Relaxed structures from a DFT study of interstitial Al in GaN (P63mc)

They can include metastable forms, forms that only their symmetry keeps from distorting, and reference structures, such as a clean host or a free molecule. Many lattices were held, and may come from another functional.

A supercell with the defect (1 Al, 36 Ga and 36 N atoms, charge +3), relaxed in r2SCAN:
73
Lattice="9.567 0 0 4.7835 8.2853 0 0 0 10.3854" pbc="T T T"
Ga 4.794 4.609 0.009
Ga 7.962 4.609 0.009
Ga 6.378 7.353 0.009
Al 1.594 2.762 1.163
N 6.378 1.85 1.943
N 3.094 1.896 1.906
N 9.662 1.896 1.907
N 11.161 4.493 1.907
N 9.56 7.36 1.943
N 12.763 7.36 1.943
N 4.807 4.617 1.958
N 7.949 4.616 1.958
N 6.378 7.337 1.958
Ga 4.794 0.914 2.586
Ga 7.962 0.914 2.586
Ga 6.378 3.688 2.619
Ga 4.789 6.441 2.619
Ga 7.968 6.441 2.619
Ga 11.162 6.456 2.586
Ga 1.595 0.768 2.739
Ga 3.321 3.758 2.739
Ga 9.435 3.758 2.739
N 4.769 0.929 4.521
N 7.987 0.929 4.52
N 11.161 6.427 4.521
N 1.595 0.911 4.62
N 3.197 3.687 4.62
N 6.378 3.692 4.56
N 9.559 3.687 4.621
N 4.792 6.439 4.56
N 7.964 6.439 4.56
Ga 3.2 1.835 5.227
Ga 6.378 1.849 5.162
Ga 9.556 1.835 5.227
Ga 4.806 4.616 5.242
Ga 7.95 4.616 5.242
Ga 11.161 4.615 5.227
Ga 6.378 7.339 5.242
Ga 9.56 7.36 5.162
Ga 12.763 7.361 5.162
N 6.378 1.852 7.11
N 9.558 7.36 7.11
N 12.765 7.36 7.11
N 3.194 1.838 7.181
N 9.561 1.838 7.181
N 4.784 4.604 7.186
N 7.971 4.604 7.186
N 11.161 4.61 7.181
N 6.378 7.364 7.186
Ga 4.815 0.903 7.718
Ga 7.94 0.902 7.718
Ga 11.161 6.482 7.718
Ga 1.594 0.917 7.771
Ga 3.192 3.685 7.772
Ga 6.378 3.677 7.795
Ga 9.564 3.684 7.772
Ga 4.778 6.448 7.794
Ga 7.978 6.448 7.795
N 4.861 0.876 9.686
N 7.894 0.876 9.686
N 11.161 6.535 9.686
N 1.594 0.964 9.793
N 3.151 3.662 9.793
N 6.378 3.681 9.753
N 9.605 3.661 9.793
N 4.782 6.446 9.753
N 7.974 6.446 9.753
Ga 3.335 1.757 10.192
Ga 9.419 1.756 10.192
Ga 11.161 4.774 10.194
Ga 6.378 1.857 10.38
Ga 9.554 7.358 10.38
Ga 12.769 7.358 10.38

A supercell with the defect (1 Al, 96 Ga and 96 N atoms, charge +3), relaxed in r2SCAN:
193
Lattice="12.756 0 0 6.378 11.047 0 0 0 15.5782" pbc="T T T"
Ga 4.799 4.612 0.009
Ga 11.147 4.613 0.01
Ga 7.973 10.11 0.01
Al 1.592 2.76 1.138
N 6.364 1.847 1.948
N 9.579 1.847 1.948
N 3.089 1.899 1.9
N 12.854 1.898 1.901
N 14.35 4.487 1.9
N 7.971 4.605 1.95
N 15.943 7.35 1.948
N 6.38 7.362 1.95
N 9.563 7.362 1.95
N 12.756 7.35 1.948
N 11.149 10.133 1.948
N 14.35 10.126 1.947
N 17.551 10.133 1.948
N 4.816 4.621 1.962
N 11.127 4.622 1.962
N 7.972 10.087 1.962
Ga 4.8 0.91 2.596
Ga 7.972 0.914 2.601
Ga 11.143 0.91 2.596
Ga 6.405 3.685 2.614
Ga 9.538 3.685 2.614
Ga 7.972 6.443 2.606
Ga 4.8 6.466 2.614
Ga 11.143 6.467 2.614
Ga 14.35 6.464 2.596
Ga 6.367 9.179 2.614
Ga 9.577 9.179 2.615
Ga 12.761 9.209 2.601
Ga 15.939 9.208 2.601
Ga 1.594 0.762 2.733
Ga 3.324 3.76 2.732
Ga 12.619 3.761 2.733
N 4.768 0.93 4.532
N 7.973 0.923 4.546
N 11.179 0.931 4.533
N 14.351 6.426 4.532
N 12.755 9.205 4.546
N 15.948 9.205 4.546
N 1.595 0.912 4.612
N 3.197 3.687 4.611
N 6.378 3.684 4.559
N 9.568 3.684 4.559
N 12.749 3.688 4.612
N 4.785 6.443 4.558
N 7.973 6.444 4.555
N 11.161 6.444 4.559
N 6.38 9.206 4.558
N 9.566 9.206 4.559
Ga 3.2 1.836 5.243
Ga 6.38 1.843 5.199
Ga 9.567 1.844 5.199
Ga 12.747 1.836 5.243
Ga 4.812 4.62 5.242
Ga 7.973 4.607 5.21
Ga 11.134 4.62 5.242
Ga 14.351 4.616 5.243
Ga 6.382 7.363 5.21
Ga 9.564 7.363 5.21
Ga 12.755 7.366 5.199
Ga 15.948 7.365 5.199
Ga 7.973 10.094 5.243
Ga 11.161 10.125 5.199
Ga 14.352 10.127 5.193
Ga 17.542 10.125 5.199
N 6.373 1.84 7.147
N 9.571 1.84 7.147
N 12.758 7.361 7.147
N 15.942 7.361 7.147
N 11.159 10.129 7.147
N 14.35 10.126 7.138
N 17.541 10.129 7.147
N 3.188 1.841 7.175
N 12.756 1.841 7.176
N 4.785 4.603 7.175
N 7.972 4.603 7.156
N 11.159 4.604 7.175
N 14.35 4.602 7.176
N 6.378 7.364 7.157
N 9.566 7.364 7.157
N 7.972 10.124 7.175
Ga 1.594 0.916 7.815
Ga 4.788 0.917 7.803
Ga 7.972 0.917 7.781
Ga 11.156 0.917 7.803
Ga 3.192 3.684 7.815
Ga 6.383 3.68 7.801
Ga 9.561 3.68 7.801
Ga 12.752 3.684 7.815
Ga 4.784 6.449 7.801
Ga 7.972 6.443 7.801
Ga 11.16 6.449 7.801
Ga 14.35 6.45 7.803
Ga 6.374 9.201 7.801
Ga 9.57 9.201 7.801
Ga 12.758 9.207 7.781
Ga 15.942 9.207 7.781
N 7.973 0.919 9.734
N 12.758 9.208 9.734
N 15.944 9.208 9.734
N 1.595 0.922 9.771
N 4.785 0.921 9.758
N 11.161 0.921 9.758
N 3.189 3.683 9.771
N 6.379 3.686 9.753
N 9.567 3.686 9.753
N 12.757 3.683 9.771
N 4.787 6.444 9.753
N 7.973 6.445 9.754
N 11.159 6.444 9.753
N 14.351 6.446 9.757
N 6.381 9.205 9.753
N 9.566 9.205 9.753
Ga 3.194 1.839 10.387
Ga 6.388 1.845 10.37
Ga 9.558 1.845 10.369
Ga 12.752 1.839 10.387
Ga 4.789 4.607 10.387
Ga 7.973 4.606 10.387
Ga 11.157 4.607 10.387
Ga 14.351 4.609 10.387
Ga 6.381 7.364 10.387
Ga 9.565 7.364 10.387
Ga 12.749 7.372 10.37
Ga 15.953 7.372 10.37
Ga 7.973 10.121 10.387
Ga 11.164 10.117 10.37
Ga 14.351 10.127 10.37
Ga 17.538 10.117 10.37
N 6.39 1.848 12.327
N 9.553 1.848 12.327
N 7.971 4.604 12.347
N 6.378 7.364 12.348
N 9.564 7.363 12.347
N 12.742 7.372 12.327
N 15.957 7.372 12.328
N 11.161 10.111 12.327
N 14.35 10.126 12.333
N 17.538 10.111 12.327
N 3.197 1.835 12.371
N 12.746 1.836 12.372
N 4.78 4.601 12.358
N 11.163 4.601 12.358
N 14.35 4.613 12.371
N 7.972 10.129 12.358
Ga 4.824 0.896 12.911
Ga 11.119 0.896 12.91
Ga 3.192 3.684 12.95
Ga 14.349 6.492 12.911
Ga 1.594 0.916 12.95
Ga 7.972 0.917 12.963
Ga 6.382 3.682 12.973
Ga 9.561 3.682 12.973
Ga 12.751 3.685 12.95
Ga 4.785 6.448 12.973
Ga 7.971 6.444 12.976
Ga 11.157 6.449 12.972
Ga 6.375 9.201 12.973
Ga 9.569 9.2 12.973
Ga 12.758 9.207 12.963
Ga 15.941 9.207 12.963
N 4.88 0.864 14.886
N 7.973 0.916 14.926
N 11.066 0.865 14.885
N 6.37 3.681 14.938
N 9.576 3.681 14.938
N 4.778 6.439 14.938
N 7.973 6.445 14.937
N 11.168 6.439 14.938
N 14.35 6.557 14.886
N 6.381 9.215 14.938
N 9.565 9.215 14.938
N 12.761 9.209 14.926
N 15.941 9.209 14.927
N 1.595 0.972 14.99
N 3.148 3.659 14.987
N 12.8 3.658 14.989
Ga 3.354 1.749 15.387
Ga 12.592 1.748 15.386
Ga 14.352 4.792 15.387
Ga 6.419 1.849 15.572
Ga 9.527 1.849 15.572
Ga 7.973 4.61 15.572
Ga 6.384 7.362 15.572
Ga 9.561 7.362 15.572
Ga 12.729 7.397 15.573
Ga 15.972 7.397 15.572
Ga 11.176 10.088 15.572
Ga 14.351 10.127 15.569
Ga 17.526 10.088 15.572

A supercell with the defect (1 Al, 36 Ga and 36 N atoms, charge +3), relaxed in HSE06 with r2SCAN's correction to the forces for the k-mesh:
73
Lattice="9.5511 0 0 4.7755 8.2715 0 0 0 10.3603" pbc="T T T"
Ga 4.788 4.603 0.015
Ga 7.952 4.603 0.015
Ga 6.37 7.343 0.015
Al 1.591 2.757 1.157
N 6.365 1.844 1.944
N 3.084 1.891 1.905
N 9.645 1.891 1.905
N 11.14 4.481 1.905
N 9.541 7.346 1.944
N 12.739 7.346 1.944
N 4.795 4.606 1.961
N 7.934 4.605 1.961
N 6.365 7.325 1.961
Ga 4.786 0.909 2.585
Ga 7.944 0.91 2.585
Ga 6.365 3.681 2.617
Ga 4.779 6.428 2.617
Ga 7.951 6.428 2.617
Ga 11.14 6.447 2.585
Ga 1.59 0.767 2.735
Ga 3.311 3.749 2.734
Ga 9.419 3.749 2.735
N 4.763 0.93 4.515
N 7.976 0.93 4.515
N 11.145 6.419 4.515
N 1.594 0.912 4.613
N 3.194 3.683 4.612
N 6.37 3.688 4.555
N 9.545 3.683 4.612
N 4.786 6.431 4.555
N 7.954 6.431 4.554
Ga 3.196 1.835 5.217
Ga 6.369 1.849 5.154
Ga 9.543 1.834 5.217
Ga 4.8 4.611 5.233
Ga 7.939 4.61 5.233
Ga 11.145 4.609 5.217
Ga 6.369 7.329 5.233
Ga 9.545 7.35 5.154
Ga 12.744 7.35 5.154
N 6.364 1.846 7.098
N 9.54 7.345 7.099
N 12.74 7.345 7.098
N 3.187 1.832 7.169
N 9.542 1.832 7.169
N 4.774 4.594 7.174
N 7.955 4.594 7.174
N 11.14 4.6 7.169
N 6.364 7.349 7.174
Ga 4.806 0.898 7.702
Ga 7.923 0.898 7.702
Ga 11.14 6.47 7.702
Ga 1.589 0.913 7.754
Ga 3.184 3.676 7.754
Ga 6.365 3.669 7.78
Ga 9.545 3.676 7.754
Ga 4.768 6.434 7.78
Ga 7.961 6.434 7.78
N 4.856 0.877 9.669
N 7.884 0.877 9.669
N 6.37 3.676 9.736
N 4.776 6.437 9.736
N 7.964 6.437 9.736
N 11.146 6.525 9.669
N 1.595 0.969 9.777
N 3.146 3.655 9.778
N 9.595 3.655 9.778
Ga 3.334 1.755 10.165
Ga 9.406 1.755 10.164
Ga 11.145 4.768 10.166
Ga 6.37 1.855 10.359
Ga 9.541 7.348 10.359
Ga 12.749 7.348 10.359

A supercell with the defect (1 Al, 36 Ga and 36 N atoms, charge +3), relaxed in PBEsol with r2SCAN's correction to the forces for the k-mesh:
73
Lattice="9.5416 0 0 4.7708 8.2633 0 0 0 10.3637" pbc="T T T"
Ga 6.364 1.855 0.002
Ga 4.783 4.599 0.015
Ga 7.944 4.599 0.016
Ga 6.364 7.336 0.015
Ga 9.53 7.34 0.002
Ga 12.738 7.34 0.002
Al 1.59 2.755 1.144
N 6.358 1.842 1.945
N 3.089 1.885 1.907
N 9.627 1.884 1.907
N 11.129 4.486 1.908
N 9.531 7.338 1.945
N 12.727 7.338 1.944
N 4.792 4.602 1.959
N 7.924 4.602 1.959
N 6.358 7.315 1.959
Ga 4.779 0.91 2.587
Ga 7.939 0.91 2.587
Ga 6.358 3.676 2.62
Ga 4.773 6.422 2.62
Ga 7.943 6.422 2.62
Ga 11.129 6.438 2.587
Ga 1.588 0.766 2.736
Ga 3.307 3.745 2.737
Ga 9.409 3.745 2.736
N 4.759 0.929 4.517
N 7.969 0.929 4.517
N 11.135 6.413 4.517
N 1.593 0.911 4.615
N 3.191 3.68 4.615
N 6.364 3.685 4.556
N 9.537 3.68 4.615
N 4.782 6.425 4.556
N 7.946 6.425 4.556
Ga 3.193 1.833 5.22
Ga 6.363 1.848 5.156
Ga 9.533 1.833 5.22
Ga 4.795 4.606 5.236
Ga 7.932 4.606 5.236
Ga 11.134 4.606 5.22
Ga 6.363 7.322 5.236
Ga 9.536 7.344 5.156
Ga 12.732 7.344 5.156
N 6.358 1.845 7.098
N 9.529 7.337 7.098
N 12.728 7.337 7.098
N 3.183 1.83 7.17
N 9.532 1.83 7.17
N 4.769 4.589 7.176
N 7.947 4.589 7.176
N 11.128 4.595 7.17
N 6.358 7.341 7.176
Ga 4.801 0.897 7.704
Ga 7.915 0.897 7.704
Ga 11.129 6.463 7.704
Ga 1.587 0.912 7.759
Ga 3.18 3.672 7.76
Ga 6.358 3.664 7.784
Ga 9.536 3.672 7.76
Ga 4.762 6.428 7.784
Ga 7.953 6.428 7.784
N 4.857 0.872 9.667
N 7.871 0.873 9.667
N 6.364 3.673 9.737
N 4.772 6.43 9.737
N 7.956 6.43 9.737
N 11.135 6.526 9.667
N 1.593 0.964 9.778
N 3.145 3.653 9.779
N 9.584 3.653 9.779
Ga 3.336 1.75 10.172
Ga 9.392 1.75 10.171
Ga 11.135 4.771 10.172
